Relaxed structures: HgAl2S4

In HgAl2S4 at 2 GPa, every Al atom was replaced by Sc, Ga or In. Each began in the structure of HgAl2S4, and the atoms and the lattice relaxed at 2 GPa within its symmetry.

HgSc2S4 (I-4), at 2 GPa, relaxed in PBEsol (GPAW):
{"group": "I-4", "cell": {"a": 5.448, "c": 11.229}, "sites": [["Hg", "2a", 0, 0, 0], ["S", "8g", 0.223, 0.2584, 0.3626], ["Sc", "2b", 0, 0, 0.5], ["Sc", "2d", 0, 0.5, 0.75]]}

HgGa2S4 (I-4), at 2 GPa, relaxed in PBEsol (GPAW):
{"group": "I-4", "cell": {"a": 5.437, "c": 10.187}, "sites": [["Ga", "2b", 0, 0, 0.5], ["Ga", "2d", 0, 0.5, 0.75], ["Hg", "2a", 0, 0, 0], ["S", "8g", 0.2199, 0.243, 0.3585]]}

HgIn2S4 (I-4), at 2 GPa, relaxed in PBEsol (GPAW):
{"group": "I-4", "cell": {"a": 5.528, "c": 10.904}, "sites": [["Hg", "2a", 0, 0, 0], ["In", "2b", 0, 0, 0.5], ["In", "2d", 0, 0.5, 0.75], ["S", "8g", 0.2177, 0.2698, 0.3592]]}
